Relaxed structures: PbZn3Se4

In PbZn3Se4, every Se atom was replaced by S or Te. Each began in the structure of PbZn3Se4, and the atoms and the lattice relaxed within its symmetry.

PbZn3Se4 (R3m), unstable to distortion according to a learned potential, relaxed in r2SCAN (VASP):
{"group": "R3m", "cell": {"a": 4.057, "c": 43.812}, "sites": [["Pb", "3a", 0, 0, 0.7485], ["Se", "3a", 0, 0, 0.1923], ["Se", "3a", 0, 0, 0.4519], ["Se", "3a", 0, 0, 0.6747], ["Se", "3a", 0, 0, 0.9331], ["Zn", "3a", 0, 0, 0.2498], ["Zn", "3a", 0, 0, 0.5092], ["Zn", "3a", 0, 0, 0.9904]]}

PbZn3Se4 (R3m), unstable to distortion according to a learned potential, relaxed in PBEsol (VASP):
{"group": "R3m", "cell": {"a": 4.036, "c": 43.472}, "sites": [["Pb", "3a", 0, 0, 0.2518], ["Se", "3a", 0, 0, 0.0667], ["Se", "3a", 0, 0, 0.325], ["Se", "3a", 0, 0, 0.5482], ["Se", "3a", 0, 0, 0.8077], ["Zn", "3a", 0, 0, 0.0095], ["Zn", "3a", 0, 0, 0.4909], ["Zn", "3a", 0, 0, 0.7503]]}

PbZn3S4 (R3m), unstable to distortion according to a learned potential, relaxed in r2SCAN (VASP):
{"group": "R3m", "cell": {"a": 3.868, "c": 41.809}, "sites": [["Pb", "3a", 0, 0, 0.2513], ["S", "3a", 0, 0, 0.0673], ["S", "3a", 0, 0, 0.3263], ["S", "3a", 0, 0, 0.5474], ["S", "3a", 0, 0, 0.8075], ["Zn", "3a", 0, 0, 0.01], ["Zn", "3a", 0, 0, 0.4901], ["Zn", "3a", 0, 0, 0.7501]]}

PbZn3Te4 (R3m), unstable to distortion according to a learned potential, relaxed in PBEsol (VASP):
{"group": "R3m", "cell": {"a": 4.33, "c": 46.637}, "sites": [["Pb", "3a", 0, 0, 0.2519], ["Te", "3a", 0, 0, 0.0663], ["Te", "3a", 0, 0, 0.3242], ["Te", "3a", 0, 0, 0.5489], ["Te", "3a", 0, 0, 0.8078], ["Zn", "3a", 0, 0, 0.0091], ["Zn", "3a", 0, 0, 0.4915], ["Zn", "3a", 0, 0, 0.7504]]}

PbZn3S4 (R3m), held on the lattice of PbZn3Se4, relaxed in r2SCAN (VASP):
{"group": "R3m", "cell": {"a": 4.057, "c": 43.813}, "sites": [["Pb", "3a", 0, 0, 0.2473], ["S", "3a", 0, 0, 0.069], ["S", "3a", 0, 0, 0.3294], ["S", "3a", 0, 0, 0.5467], ["S", "3a", 0, 0, 0.8079], ["Zn", "3a", 0, 0, 0.0112], ["Zn", "3a", 0, 0, 0.4885], ["Zn", "3a", 0, 0, 0.7499]]}

PbZn3S4 (R3m), held on the lattice of PbZn3Se4, relaxed in PBEsol (VASP):
{"group": "R3m", "cell": {"a": 4.036, "c": 43.471}, "sites": [["Pb", "3a", 0, 0, 0.2478], ["S", "3a", 0, 0, 0.0686], ["S", "3a", 0, 0, 0.3287], ["S", "3a", 0, 0, 0.5469], ["S", "3a", 0, 0, 0.8079], ["Zn", "3a", 0, 0, 0.011], ["Zn", "3a", 0, 0, 0.489], ["Zn", "3a", 0, 0, 0.7501]]}
